Relaxed structures: TiSi2C3

In TiSi2C3, every Ti atom was replaced by Zr, Mo or Hf. Each began in the structure of TiSi2C3, and the atoms and the lattice relaxed within its symmetry.

TiSi2C3 (Imm2), relaxed in SCAN+rVV10 (VASP):
{"group": "Imm2", "cell": {"a": 3.136, "b": 9.567, "c": 4.479}, "sites": [["C", "2a", 0, 0, 0.9703], ["C", "4d", 0, 0.323, 0.013], ["Si", "4d", 0, 0.1689, 0.7503], ["Ti", "2b", 0, 0.5, 0.7531]]}

ZrSi2C3 (Imm2), relaxed in SCAN+rVV10 (VASP):
{"group": "Imm2", "cell": {"a": 3.206, "b": 9.911, "c": 4.557}, "sites": [["C", "2a", 0, 0, 0.0593], ["C", "4d", 0, 0.3134, 0.9752], ["Si", "4d", 0, 0.1716, 0.2479], ["Zr", "2b", 0, 0.5, 0.2446]]}

MoSi2C3 (Imm2), relaxed in r2SCAN (our DFT code):
{"group": "Imm2", "cell": {"a": 3.031, "b": 9.63, "c": 4.603}, "sites": [["C", "2a", 0, 0, 0.9577], ["C", "4d", 0, 0.3187, 0.0095], ["Mo", "2b", 0, 0.5, 0.7788], ["Si", "4d", 0, 0.1676, 0.7472]]}

MoSi2C3 (Imm2), relaxed in SCAN+rVV10 (VASP):
{"group": "Imm2", "cell": {"a": 3.024, "b": 9.624, "c": 4.592}, "sites": [["C", "2a", 0, 0, 0.0428], ["C", "4d", 0, 0.3183, 0.9905], ["Mo", "2b", 0, 0.5, 0.2202], ["Si", "4d", 0, 0.1675, 0.253]]}

MoSi2C3 (Imm2), relaxed in HSE06 (our DFT code):
{"group": "Imm2", "cell": {"a": 3.02, "b": 9.606, "c": 4.587}, "sites": [["C", "2a", 0, 0, 0.0397], ["C", "4d", 0, 0.3192, 0.9921], ["Mo", "2b", 0, 0.5, 0.2199], ["Si", "4d", 0, 0.1672, 0.2531]]}

HfSi2C3 (Imm2), relaxed in SCAN+rVV10 (VASP):
{"group": "Imm2", "cell": {"a": 3.196, "b": 9.828, "c": 4.541}, "sites": [["C", "2a", 0, 0, 0.051], ["C", "4d", 0, 0.3161, 0.9786], ["Hf", "2b", 0, 0.5, 0.2457], ["Si", "4d", 0, 0.1708, 0.248]]}

ZrSi2C3 (Imm2), held on the lattice of TiSi2C3, relaxed in r2SCAN (our DFT code):
{"group": "Imm2", "cell": {"a": 3.141, "b": 9.579, "c": 4.487}, "sites": [["C", "2a", 0, 0, 0.0612], ["C", "4d", 0, 0.3128, 0.9727], ["Si", "4d", 0, 0.1716, 0.2489], ["Zr", "2b", 0, 0.5, 0.2456]]}

ZrSi2C3 (Imm2), held on the lattice of TiSi2C3, relaxed in PBEsol (our DFT code):
{"group": "Imm2", "cell": {"a": 3.133, "b": 9.568, "c": 4.475}, "sites": [["C", "2a", 0, 0, 0.9404], ["C", "4d", 0, 0.3133, 0.0264], ["Si", "4d", 0, 0.1715, 0.7506], ["Zr", "2b", 0, 0.5, 0.7556]]}

ZrSi2C3 (Imm2), held on the lattice of TiSi2C3, relaxed in SCAN+rVV10 (VASP):
{"group": "Imm2", "cell": {"a": 3.136, "b": 9.567, "c": 4.479}, "sites": [["C", "2a", 0, 0, 0.9387], ["C", "4d", 0, 0.3127, 0.0272], ["Si", "4d", 0, 0.1715, 0.7511], ["Zr", "2b", 0, 0.5, 0.7548]]}

ZrSi2C3 (Imm2), held on the lattice of TiSi2C3, relaxed in HSE06 (our DFT code):
{"group": "Imm2", "cell": {"a": 3.135, "b": 9.551, "c": 4.481}, "sites": [["C", "2a", 0, 0, 0.0596], ["C", "4d", 0, 0.3133, 0.9733], ["Si", "4d", 0, 0.1716, 0.2489], ["Zr", "2b", 0, 0.5, 0.2461]]}
